Computed properties of VMoIr6 (P-6m2)

The starting structure is a calculated one from the Open Quantum Materials Database.

We optimised the atoms and lattice with plane-wave r2SCAN in our DFT code, keeping the symmetry. For comparison we relaxed it with PBEsol (our DFT code), the machine-learned potential MACE-MPA-0 and the hybrid HSE06 (our DFT code).

Computing times, on virtual CPUs of a shared AMD EPYC server
Method | k-points | One run
r2SCAN (our DFT code) | 8×8×9 | 57 s on 1 CPU
r2SCAN (VASP) | 8×8×9 | not given
PBEsol (our DFT code) | 8×8×9 | 45 s on 1 CPU
TASK (VASP) | 8×8×9 | not given
r2SCAN+SOC (our DFT code) | 8×8×9 | 87 s on 2 CPUs
HSE06 (our DFT code) | 8×8×9 | 64 s on 12 CPUs
MACE-MPA-0 | n/a | under 1 s on 1 CPU
One run is the wall time to compute the 8-atom cell from scratch, at fixed geometry with those k-points, plus any analysis of its bands, orbitals and charges, which differs between methods.

HSE06 tends to make a metal's bands too wide and its moments too large, so a GGA is often nearer to measurement. The density of states is a broadened average over interpolated bands, and can be 20% or more from the value at the Fermi level itself.

Property | r2SCAN | PBEsol | MACE-MPA-0 | HSE06
Formation energy (eV/atom) | −0.456 | −0.436 | −0.399 | −0.503
Bulk modulus (GPa) | n/a | 365 | 369 | n/a
Density of states within 0.4 eV of E_F (states/eV per atom) | 0.52 | 0.54 | n/a | 0.41
Shear modulus (GPa) | n/a | 216 | 203 | n/a

At 0 K, PBEsol finds no imaginary vibration at the zone centre.

Hexagonal, P-6m2 (No. 187), with a = 5.465 Å, c = 4.358 Å
V 1e (2/3, 1/3, 0)
Mo 1b (0, 0, 1/2)
Ir 3j (0.1669, 0.3337, 0), 3k (0.5008, 0.0015, 1/2)